Mn2SiSe4 (I-42m)

This crystal was modelled from Mn2GeSe4 (I-42m) by replacing Ge by Si.

How was it computed?
Our DFT code relaxed the cell in PBEsol, with our DFT code's soft PAW datasets, plane waves to 420 eV, Gaussian smearing of 0.02 eV. That geometry also served for the hybrid HSE06 (VASP).

Computing times, on virtual CPUs of a shared AMD EPYC server
Method | k-points | One run
PBEsol (our DFT code) | 7×7×7 | 85 s on 1 CPU
r2SCAN (our DFT code) | 7×7×7 | 73 s on 1 CPU
MVS (VASP) | 7×7×7 | not given
DD-r2SCANH (our DFT code) | 4×4×4 | 84 s on 4 CPUs
HSE06 (VASP) | 3×3×3 | not given
PBEsol+DMFT (w2dynamics) | 6×6×6 | not given
One run is the wall time to compute the 7-atom cell from scratch, at fixed geometry with those k-points, plus any analysis of its bands, orbitals and charges, which differs between methods. One run of DD-r2SCANH (our DFT code) leaves out the run for its permittivity. Semilocal runs correct the energies, forces and stresses of HSE06 (VASP) for a coarse k-mesh, and a single run's time leaves them out. DMFT's k-points and times are for primitive cells, which can have fewer atoms, and one run covers its bands and all the iterations of its loop.

The formation energy's elemental references include antiferromagnetic fcc Mn. The HSE06 k-mesh is coarse, which can put its gap about 0.05 eV off. Bulk Mn2SiSe4 was computed with one antiparallel order, which can lower its symmetry. At its relaxed geometry under PBEsol, the parallel order ends about 245 meV per magnetic atom higher, and no other order was tried.

What does the calculation predict?
Property | Method and value
Band gap (eV) | PBEsol gives 1.19, HSE06 gives 2.86
Formation energy (eV/atom) | PBEsol gives −0.347
Volume per atom (Å³) | PBEsol gives 23.80
Bulk modulus (GPa) | PBEsol gives 30

In PBEsol the gap is indirect; the valence edge is mainly Se p and Mn d; the conduction edge is mainly Mn d. r2SCAN in our DFT code disagrees on the formation energy, giving −0.764 eV/atom. The machine-learned potential PET-OMat-S disagrees on the volume per atom, giving 26.79 Å³. The hybrid HSE06 in our DFT code has no result, as it relaxes the parent to another structure. Dynamical mean-field theory (PBEsol+DMFT in w2dynamics; U = 6 eV and J = 0.76 eV on Mn d; a static U of 3 eV on Se p) describes the paramagnet at 600 K. Such results depend on U and J, and a gap is typically 0.6 eV off. The paramagnet is an insulator, whose states are 34% Mn d just below the gap and 15% just above. It has a gap of about 2.2 eV and unscreened d moments of up to 4.7 μB.

What has been measured?
A sample of this composition has been made, with a cell that fits Pnma (Nhalil et al., 2019).

What is known of its stability?
At 0 K, PBEsol finds no imaginary vibration at the zone centre.

Where are the atoms?
The crystal is tetragonal (I-42m). Its primitive cell in POSCAR format:
Mn2SiSe4
1.0
5.2664 -2.8122 2.8122
5.2664 2.8122 -2.8122
-5.2664 2.8122 2.8122
Mn Si Se
2 1 4
Direct
0.25 0.75 0.5
0.75 0.25 0.5
0 0 0
0.8664 0.3595 0
0.6405 0.6405 0.5069
0.3595 0.8664 0
0.1336 0.1336 0.4931